Crystal record: K2IrBr6 (Fm-3m)

The starting structure is a calculated one from the Materials Cloud three-dimensional crystals database, as copied in the data set Massive Atomic Diversity.

Method
Structure relaxed by r2SCAN in our DFT code. Relaxed separately: PBEsol (our DFT code) and the machine-learned potential PET-OMat-S.

Computing times, on virtual CPUs of a shared Intel Xeon server
Method | k-points | One run
r2SCAN (our DFT code) | 5×5×5 | 48 s on 1 CPU
r2SCAN (GPAW) | 5×5×5 | not given
PBEsol (our DFT code) | 5×5×5 | 28 s on 1 CPU
TPSS (Quantum ESPRESSO) | 5×5×5 | not given
rMGGAC (VASP) | 5×5×5 | not given
HSE06 (our DFT code) | 5×5×5 | 2.2 min on 4 CPUs
HSE12s (our DFT code) | 5×5×5 | 2.2 min on 4 CPUs
PET-OMat-S | n/a | under 1 s on 1 CPU
One run is the wall time to compute the 9-atom cell from scratch, at fixed geometry with those k-points, plus any analysis of its bands, orbitals and charges, which differs between methods.

The formation energy's elemental references include the Br2 molecule. The density of states is a broadened average over interpolated bands, and can be 20% or more from the value at the Fermi level itself.

Structure
data_K2IrBr6
_symmetry_space_group_name_H-M 'Fm-3m'
_symmetry_Int_Tables_number 225
_cell_length_a 10.296
_cell_length_b 10.296
_cell_length_c 10.296
_cell_angle_alpha 90
_cell_angle_beta 90
_cell_angle_gamma 90
loop_
_atom_site_label
_atom_site_fract_x
_atom_site_fract_y
_atom_site_fract_z
K1 0.25 0.25 0.25
Br1 0 0 0.2407
Ir1 0 0 0

Properties
Formation energy (eV/atom): r2SCAN gives −1.208, PBEsol gives −1.077, PET-OMat-S gives −1.077
Volume per atom (Å³): r2SCAN gives 30.31, PBEsol gives 29.10, PET-OMat-S gives 32.14
Bulk modulus (GPa): PBEsol gives 17, PET-OMat-S gives 12
Density of states at E_F (states/eV per atom): r2SCAN gives 0.88, PBEsol gives 0.82

It has no band gap in r2SCAN, and the states at the Fermi level are mainly Br p and Ir d. It has none in HSE06 or HSE12s either.

Experiment
The measured lattice constant a is 10.2927 Å at 270 K (Khan et al., 2021; the middle of 3 reports), while r2SCAN gives 10.296 Å. The measured volume per atom is 30.29 Å³ at 270 K (Khan et al., 2021; the middle of 3 reports), while r2SCAN gives 30.31 Å³.

Stability
At 0 K, PBEsol finds a vibration that is very soft or unstable.